Relaxed structures: SrCdZnAs2

One point defect at a time was put into SrCdZnAs2: Zn-on-As antisite (next to 3 Cd and 1 Zn); As-on-Cd antisite. The perfect cell has 45 atoms. Its lattice was held, and the atoms relaxed.

A neutral Zn-on-As antisite (next to 3 Cd and 1 Zn) in SrCdZnAs2 (P3m1), 45-atom cell, spin-polarized, relaxed in PBEsol:
{"group": "R3m", "cell": {"a": 12.96, "c": 21.81}, "sites": [["As", "3a", 0, 0, 0.0852], ["As", "3a", 0, 0, 0.4189], ["As", "9b", 0.2216, 0.1108, 0.9125], ["As", "9b", 0.222, 0.111, 0.5807], ["As", "9b", 0.2221, 0.111, 0.2471], ["As", "18c", 0.0006, 0.3336, 0.4202], ["Cd", "9b", 0.217, 0.1085, 0.7885], ["Cd", "9b", 0.2212, 0.1106, 0.4576], ["Cd", "9b", 0.2213, 0.1106, 0.1236], ["Sr", "9b", 0.1073, 0.5537, 0.3313], ["Sr", "9b", 0.1106, 0.5553, 0.6666], ["Sr", "9b", 0.1109, 0.5554, 0], ["Zn", "3a", 0, 0, 0.212], ["Zn", "3a", 0, 0, 0.546], ["Zn", "3a", 0, 0, 0.7522], ["Zn", "3a", 0, 0, 0.8763], ["Zn", "18c", 0, 0.3328, 0.2107]]}

A neutral As-on-Cd antisite in SrCdZnAs2 (P3m1), 45-atom cell, relaxed in PBEsol:
{"group": "R3m", "cell": {"a": 12.96, "c": 21.81}, "sites": [["As", "3a", 0, 0, 0.0099], ["As", "3a", 0, 0, 0.1348], ["As", "3a", 0, 0, 0.4688], ["As", "3a", 0, 0, 0.8013], ["As", "9b", 0.1089, 0.2177, 0.976], ["As", "9b", 0.1109, 0.5554, 0.3071], ["As", "9b", 0.1109, 0.2218, 0.3076], ["As", "18c", 0.0002, 0.3328, 0.4687], ["Cd", "3a", 0, 0, 0.3457], ["Cd", "3a", 0, 0, 0.6785], ["Cd", "18c", 0.0015, 0.3346, 0.346], ["Sr", "9b", 0.2217, 0.1108, 0.2209], ["Sr", "9b", 0.2218, 0.1109, 0.5555], ["Sr", "9b", 0.2218, 0.4436, 0.5535], ["Zn", "9b", 0.1079, 0.5539, 0.7695], ["Zn", "9b", 0.1104, 0.2209, 0.4338], ["Zn", "9b", 0.111, 0.222, 0.767]]}
